Computed properties of LaSbS (P4/nmm)

LaSbS was modelled from LaAsS (Pnma) by replacing As by Sb.

PBEsol: plane-wave DFT (VASP), gave the structure
PET-MAD-S 1.6: machine-learned potential, relaxed for itself
r2SCAN: meta-GGA DFT (VASP), at the PBEsol geometry

Computing times, on virtual CPUs of a shared Intel Xeon server
Method | k-points | One run
PBEsol (VASP) | 2×8×8 | 3.3 min on 6 CPUs
r2SCAN (VASP) | 2×8×8 | 15 min on 2 CPUs
HSE06 (VASP) | 2×8×8 | 31 min on 16 CPUs
PET-MAD-S 1.6 | n/a | under 1 s on 1 CPU
One run is the wall time to compute the 12-atom cell from scratch, at fixed geometry with those k-points, plus any analysis of its bands, orbitals and charges, which differs between methods. HSE06 (VASP) takes its exact exchange from every second k-point along each axis.

In a related crystal, the refractive index at 589 nm and density of states within 0.4 eV of E_F still moved on a denser k-mesh. The formation energy's elemental references include the S8 molecule. Optical values are for the mean permittivity over polarisations, from direct transitions, broadened by 0.1 eV or more, and lack excitons, local fields and phonons. They have a k-mesh of their own (4×12×12), which can leave them a few per cent off. Free electrons have Gaussian fillings of 0.2 eV here, and an assumed damping of 0.1 eV. In tests on known metals, the reflectance of orange or red light was typically 5 points off, but up to 30 in coloured ones such as copper and gold. In tests on known crystals, the index and extinction at 193 nm were typically 0.1 off, and at times 0.6. The density of states is a broadened average over interpolated bands, and can be 20% or more from the value at the Fermi level itself.

{"space_group": "P4/nmm (No. 129, origin choice 1)", "abc_angstrom": [4.146, 4.146, 8.898], "angles": [90, 90, 90], "sites": [["S", "2c", 0.5, 0, 0.3686], ["Sb", "2a", 0, 0, 0], ["La", "2c", 0, 0.5, 0.3081]]}

Property | PBEsol | PET-MAD-S 1.6 | r2SCAN
Formation energy (eV/atom) | −1.639 | −1.853 | n/a
Volume per atom (Å³) | 25.49 | 26.67 | n/a
Reflectance at 589 nm (%) | 34.2 | n/a | 35.2
Refractive index at 589 nm | 2.41 | n/a | 1.86
Extinction coefficient at 193 nm | 2.39 | n/a | 2.09
Bulk modulus (GPa) | n/a | 71 | n/a
Density of states within 0.4 eV of E_F (states/eV per atom) | 0.13 | n/a | 0.08

It has no band gap in PBEsol.

At 0 K, PET-MAD-S 1.6 finds no imaginary vibration in a supercell of 48 atoms.